Relaxed structures: MgZn6Se5Te2

In MgZn6Se5Te2, every Zn atom was replaced by Mn, Cd or Hg. Each began in the structure of MgZn6Se5Te2, and the atoms and the lattice relaxed within its symmetry.

MgZn6Se5Te2 (R3m), relaxed in vdW-DF-cx (SIESTA):
{"group": "R3m", "cell": {"a": 4.16, "c": 71.892}, "sites": [["Mg", "3a", 0, 0, 0.7093], ["Se", "3a", 0, 0, 0.2492], ["Se", "3a", 0, 0, 0.5374], ["Se", "3a", 0, 0, 0.6731], ["Se", "3a", 0, 0, 0.8256], ["Se", "3a", 0, 0, 0.961], ["Te", "3a", 0, 0, 0.1112], ["Te", "3a", 0, 0, 0.3933], ["Zn", "3a", 0, 0, 0.1483], ["Zn", "3a", 0, 0, 0.2837], ["Zn", "3a", 0, 0, 0.4302], ["Zn", "3a", 0, 0, 0.572], ["Zn", "3a", 0, 0, 0.8602], ["Zn", "3a", 0, 0, 0.9955]]}

MgHg6Se5Te2 (R3m), relaxed in vdW-DF-cx (SIESTA):
{"group": "R3m", "cell": {"a": 4.474, "c": 76.333}, "sites": [["Hg", "3a", 0, 0, 0.0015], ["Hg", "3a", 0, 0, 0.1403], ["Hg", "3a", 0, 0, 0.4274], ["Hg", "3a", 0, 0, 0.5728], ["Hg", "3a", 0, 0, 0.7144], ["Hg", "3a", 0, 0, 0.8536], ["Mg", "3a", 0, 0, 0.2899], ["Se", "3a", 0, 0, 0.0368], ["Se", "3a", 0, 0, 0.1758], ["Se", "3a", 0, 0, 0.324], ["Se", "3a", 0, 0, 0.4628], ["Se", "3a", 0, 0, 0.7498], ["Te", "3a", 0, 0, 0.6098], ["Te", "3a", 0, 0, 0.8911]]}
